Relaxed structures: AuCuF6

In AuCuF6, one Au atom in 4 was replaced by Zn or Cd. All runs used one cell of 32 atoms, in which the atoms and the lattice relaxed.

AuCuF6 (R-3), relaxed in TM (VASP) (doubtful: it relaxed to a cell whose proportions differ from the given one's by over 8%):
{"group": "R-3", "cell": {"a": 4.941, "c": 14.249}, "sites": [["Au", "3b", 0, 0, 0.5], ["Cu", "3a", 0, 0, 0], ["F", "18f", 0.0054, 0.6504, 0.7484]]}

Zn substituting for Au in AuCuF6 (R-3), 1 in 4, spin-polarized, relaxed in r2SCAN (VASP) (doubtful: two programs disagree under PBEsol):
{"group": "R-3", "cell": {"a": 10.255, "c": 13.691}, "sites": [["Au", "9d", 0, 0.5, 0.5], ["Cu", "3a", 0, 0, 0], ["Cu", "9e", 0, 0.5, 0], ["F", "18f", 0.0018, 0.1874, 0.2491], ["F", "18f", 0.005, 0.3147, 0.7454], ["F", "18f", 0.0189, 0.163, 0.9178], ["F", "18f", 0.043, 0.8656, 0.4149], ["Zn", "3b", 0, 0, 0.5]]}

Zn substituting for Au in AuCuF6 (R-3), 1 in 4, spin-polarized, relaxed in PBEsol (GPAW) (doubtful):
{"group": "R-3", "cell": {"a": 10.304, "c": 13.715}, "sites": [["Au", "9d", 0, 0.5, 0.5], ["Cu", "3a", 0, 0, 0], ["Cu", "9e", 0, 0.5, 0], ["F", "18f", 0.0018, 0.1851, 0.2503], ["F", "18f", 0.0027, 0.3159, 0.746], ["F", "18f", 0.0181, 0.1631, 0.9183], ["F", "18f", 0.0386, 0.8623, 0.4147], ["Zn", "3b", 0, 0, 0.5]]}

Zn substituting for Au in AuCuF6 (R-3), 1 in 4, spin-polarized, relaxed in TM (VASP):
{"group": "R-3", "cell": {"a": 9.836, "c": 13.973}, "sites": [["Au", "9d", 0, 0.5, 0.5], ["Cu", "3a", 0, 0, 0], ["Cu", "9e", 0, 0.5, 0], ["F", "18f", 0.0003, 0.1714, 0.2512], ["F", "18f", 0.0021, 0.3403, 0.4134], ["F", "18f", 0.0035, 0.1624, 0.9175], ["F", "18f", 0.0262, 0.8481, 0.4152], ["Zn", "3b", 0, 0, 0.5]]}

Cd substituting for Au in AuCuF6 (R-3), 1 in 4, relaxed in r2SCAN (VASP) (doubtful: two programs disagree under PBEsol):
{"group": "R-3", "cell": {"a": 10.347, "c": 13.945}, "sites": [["Au", "9d", 0, 0.5, 0.5], ["Cd", "3b", 0, 0, 0.5], ["Cu", "3a", 0, 0, 0], ["Cu", "9e", 0, 0.5, 0], ["F", "18f", 0.0033, 0.8132, 0.7486], ["F", "18f", 0.0057, 0.6931, 0.2451], ["F", "18f", 0.0282, 0.1649, 0.9198], ["F", "18f", 0.0295, 0.8459, 0.4061]]}

Cd substituting for Au in AuCuF6 (R-3), 1 in 4, relaxed in PBEsol (GPAW) (doubtful: two programs disagree under PBEsol):
{"group": "R-3", "cell": {"a": 10.565, "c": 13.855}, "sites": [["Au", "9d", 0, 0.5, 0.5], ["Cd", "3b", 0, 0, 0.5], ["Cu", "3a", 0, 0, 0], ["Cu", "9e", 0, 0.5, 0], ["F", "18f", 0.0013, 0.8071, 0.7472], ["F", "18f", 0.0055, 0.6974, 0.2472], ["F", "18f", 0.0306, 0.1637, 0.9196], ["F", "18f", 0.0366, 0.8543, 0.4085]]}

Cd substituting for Au in AuCuF6 (R-3), 1 in 4, relaxed in TM (VASP) (doubtful: it relaxed to a cell whose proportions differ from the given one's by over 8%):
{"group": "R-3", "cell": {"a": 9.833, "c": 14.354}, "sites": [["Au", "9d", 0, 0.5, 0.5], ["Cd", "3b", 0, 0, 0.5], ["Cu", "3a", 0, 0, 0], ["Cu", "9e", 0, 0.5, 0], ["F", "18f", 0.0006, 0.8293, 0.7517], ["F", "18f", 0.0027, 0.6585, 0.9122], ["F", "18f", 0.0104, 0.8289, 0.4039], ["F", "18f", 0.0118, 0.1664, 0.9207]]}
